Zn2AlNS2 (Cmc21)

Zn2AlNS2 was built from Zn2AlNO2 (Cmc21) by replacing O by S.

The geometry is from PBEsol (VASP, 520 eV cutoff) under symmetry constraints. Values from the hybrid HSE06 (VASP) and the machine-learned potential SevenNet-0+D3(BJ) follow a separate relaxation.

Computing times, on virtual CPUs of a shared Intel Xeon server
Method | k-points | One run
PBEsol (VASP) | 4×4×4 | not given
r2SCAN (VASP) | 4×4×4 | not given
TASK (GPAW) | 4×4×4 | 8.8 min on 4 CPUs
RS-DDH (VASP) | 3×3×2 | not given
HSE06 (VASP) | 3×3×3 | not given
SevenNet-0+D3(BJ) | n/a | under 1 s on 1 CPU
One run is the wall time to compute the 12-atom cell from scratch, at fixed geometry with those k-points, plus any analysis of its bands, orbitals and charges, which differs between methods. One run of RS-DDH (VASP) leaves out the run for its permittivity. Semilocal runs correct the energies, forces and stresses of HSE06 (VASP) for a coarse k-mesh, and a single run's time leaves them out.

The formation energy's elemental references include the S8 molecule. The HSE06 k-mesh is coarse, which can put its gap about 0.05 eV off.

Band gap (eV): PBEsol gives 2.40, HSE06 gives 3.66
Formation energy (eV/atom): PBEsol gives −0.879, HSE06 gives −0.956, SevenNet-0+D3(BJ) gives −0.896
Volume per atom (Å³): PBEsol gives 15.96, HSE06 gives 16.26, SevenNet-0+D3(BJ) gives 16.16
Bulk modulus (GPa): PBEsol gives 107, SevenNet-0+D3(BJ) gives 93
Harmonic-mean electron mass (m_e): PBEsol gives 0.209, HSE06 gives 0.227
Harmonic-mean hole mass (m_e): PBEsol gives 0.54, HSE06 gives 0.57

In PBEsol the gap is direct; the valence edge is mainly S p and N p; the conduction edge is mainly S s and Zn s.

At 0 K, PBEsol finds no imaginary vibration at the zone centre.

data_Zn2AlNS2
_symmetry_space_group_name_H-M 'Cmc21'
_symmetry_Int_Tables_number 36
_cell_length_a 10.832
_cell_length_b 6.177
_cell_length_c 5.723
_cell_angle_alpha 90
_cell_angle_beta 90
_cell_angle_gamma 90
loop_
_atom_site_label
_atom_site_fract_x
_atom_site_fract_y
_atom_site_fract_z
N1 0 0.6327 0.1304
S1 0.1592 0.1725 0.1099
Al1 0 0.6226 0.4567
Zn1 0.3575 0.304 0.0178

Al has 2 N at 1.86 to 1.87 and 2 S at 2.31 Å; Zn has 1 N at 1.98 and 3 S at 2.34 to 2.36 Å.